Relaxed structures: Sr2MgIrO6

Biaxial strain was applied to Sr2MgIrO6 in the (001) plane. Positive strain is tensile. The atoms and the rest of the lattice relaxed, so that the only stress is the imposed one.

Sr2MgIrO6 (Fm-3m), spin-polarized, not the ground state, unstable to distortion according to a learned potential, relaxed in PBE:
{"group": "Fm-3m", "cell": {"a": 7.952}, "sites": [["Ir", "4b", 0, 0, 0.5], ["Mg", "4a", 0, 0, 0], ["O", "24e", 0, 0, 0.2567], ["Sr", "8c", 0.25, 0.25, 0.25]]}

Sr2MgIrO6 (Fm-3m), -1.2% biaxial strain in the (001) plane, spin-polarized, not the ground state, relaxed in PBE:
{"group": "I4/mmm", "cell": {"a": 5.555, "c": 8.02}, "sites": [["Ir", "2b", 0, 0, 0.5], ["Mg", "2a", 0, 0, 0], ["O", "4e", 0, 0, 0.2577], ["O", "8h", 0.2446, 0.2446, 0.5], ["Sr", "4d", 0, 0.5, 0.25]]}

Sr2MgIrO6 (Fm-3m), -2.4% biaxial strain in the (001) plane, spin-polarized, not the ground state, relaxed in PBE:
{"group": "I4/mmm", "cell": {"a": 5.488, "c": 8.095}, "sites": [["Ir", "2b", 0, 0, 0.5], ["Mg", "2a", 0, 0, 0], ["O", "4e", 0, 0, 0.2588], ["O", "8h", 0.2459, 0.2459, 0.5], ["Sr", "4d", 0, 0.5, 0.25]]}

Sr2MgIrO6 (Fm-3m), -3.6% biaxial strain in the (001) plane, spin-polarized, not the ground state, relaxed in PBE:
{"group": "I4/mmm", "cell": {"a": 5.42, "c": 8.179}, "sites": [["Ir", "2b", 0, 0, 0.5], ["Mg", "2a", 0, 0, 0], ["O", "4e", 0, 0, 0.26], ["O", "8h", 0.2471, 0.2471, 0.5], ["Sr", "4d", 0, 0.5, 0.25]]}

Sr2MgIrO6 (Fm-3m), -3.6% biaxial strain in the (001) plane, other dimensions held, spin-polarized, not the ground state, relaxed in PBE:
{"group": "I4/mmm", "cell": {"a": 5.42, "c": 7.952}, "sites": [["Ir", "2b", 0, 0, 0.5], ["Mg", "2a", 0, 0, 0], ["O", "4e", 0, 0, 0.2566], ["O", "8h", 0.2471, 0.2471, 0.5], ["Sr", "4d", 0, 0.5, 0.25]]}
